Tetragonal LaCo2Ga2 from first principles

The starting structure is that of LaPd2Ga2 (P4/nmm), with Pd replaced by Co.

Method
VASP relaxed the atoms and the lattice in PBE, with PBE PAW potentials (Co, Ga_d, La), a 520 eV cutoff, Gaussian smearing of 0.1 eV and 6×6×3 k-points along the computed cell's own vectors. The spins are collinear and spin–orbit coupling is left out, so no moment has an orbital part. An atom's moment is the part within a sphere round it, so the atoms' moments needn't add up to the cell's.

Computing times, on virtual CPUs of a shared server
Method | k-points | Work | Runs | Total CPU time
PBE (VASP) | 6×6×3 | 1 cell of 10 atoms, relaxed | 6 | 6.2 h
A total includes any relaxation, mostly from another method's geometry, and further runs for band edges, spin states, other properties or references, whose cells and meshes can differ.

The PBE formation energy is against the pure elements, each relaxed by the same method, and has no fitted corrections. In a test on known compounds, such values lay typically 0.05 eV per atom from measured enthalpies, and over 0.18 in one case of ten. It doesn't show whether the crystal is stable against other compounds.

Structure
The crystal is tetragonal (P4/nmm). Its 10-atom cell in extended XYZ format, in Å:
10
Lattice="4.2033 0 0 0 4.2033 0 0 0 9.8421" pbc="T T T"
Co 0 0 0
Co 2.102 2.102 0
Co 0 2.102 6.197
Co 2.102 0 3.645
Ga 0 0 4.921
Ga 2.102 2.102 4.921
Ga 0 2.102 8.665
Ga 2.102 0 1.178
La 0 2.102 2.349
La 2.102 0 7.493

Spin moments in μB, in the same order of atoms:
PBE: 0.00 0.00 0.01 0.01 0.00 0.00 0.00 0.00 0.00 0.00

Results
Net spin moment of the 10-atom cell: PBE gives 0.02 μB
Formation energy: PBE gives −0.373 eV/atom
Volume: PBE gives 17.39 Å³ per atom

In PBE the state given has no atom with a moment of 0.1 μB or more, and no gap or one of under 0.1 eV. Its spins started with sizes of 2.5 μB on Co. The crystal was first relaxed from a start with parallel spins, and two other patterns of signs were then tried at that geometry. Both ended with much the same moments as the first. An order that wasn't tried may lie lower. The relaxation kept the symmetry of the atoms and their starting spins. Any distortions of under 0.02 Å were then averaged out.